Trigonal ScNb3C2P2 from first principles

This crystal was built from TiNb3C2P2 (P3m1) by replacing Ti by Sc.

Method
Structure relaxed by r2SCAN in our DFT code. Also run on that structure: RPA@r2SCAN (VASP). Relaxed separately: PBEsol (our DFT code) and the hybrid HSE12s+SOC (our DFT code).

Computing times, on virtual CPUs of a shared AMD EPYC server
Method | k-points | One run
r2SCAN (our DFT code) | 13×13×3 | 60 s on 1 CPU
r2SCAN (VASP) | 13×13×3 | not given
PBEsol (our DFT code) | 13×13×3 | 39 s on 1 CPU
r2SCAN+rVV10+SOC (our DFT code) | 13×13×3 | 3 min on 1 CPU
HSE06 (our DFT code) | 11×11×3 | 85 s on 4 CPUs
HSE12s+SOC (our DFT code) | 11×11×3 | 5.5 min on 16 CPUs
RPA@r2SCAN (VASP) | n/a | not given
One run is the wall time to compute the 8-atom cell from scratch, at fixed geometry with those k-points, plus any analysis of its bands, orbitals and charges, which differs between methods. The RPA's time for a cell covers about twenty starts of its program, on the primitive cell and several k-meshes, which count as one run.

The formation energy's elemental references include diamond-cubic C and orthorhombic P. The RPA's numerical error is about 5 meV per atom in a crystal with a clear gap and 15 in one without, or at times three times that, so it doesn't resolve smaller differences. HSE12s+SOC tends to make a metal's bands too wide and its moments too large, so a GGA is often nearer to measurement. HSE12s is a refit of the screened hybrid HSE06, with more exact exchange of half the range. The density of states is a broadened average over interpolated bands, and can be 20% or more from the value at the Fermi level itself.

Structure
{"space_group": "P3m1 (No. 156)", "abc_angstrom": [3.304, 3.304, 11.831], "angles": [90, 90, 120], "sites": [["C", "1c", 0.6667, 0.3333, 0.4023], ["C", "1c", 0.6667, 0.3333, 0.8933], ["P", "1a", 0, 0, 0.6472], ["P", "1b", 0.3333, 0.6667, 0.1604], ["Sc", "1a", 0, 0, 0.0002], ["Nb", "1a", 0, 0, 0.3032], ["Nb", "1b", 0.3333, 0.6667, 0.5001], ["Nb", "1b", 0.3333, 0.6667, 0.7918]]}

Properties
Property | r2SCAN | PBEsol | HSE12s+SOC | RPA@r2SCAN
Formation energy (eV/atom) | −1.004 | −0.957 | n/a | −0.957
Volume per atom (Å³) | 13.98 | 13.62 | 13.69 | n/a
Density of states at E_F (states/eV per atom) | 0.22 | 0.23 | 0.19 | n/a

It has no band gap in r2SCAN, and the states at the Fermi level are mainly Nb d. It has none in HSE06 or HSE12s+SOC either.

Stability
At 0 K, the machine-learned potential MACE-MPA-0 finds no imaginary vibration in a supercell of 32 atoms.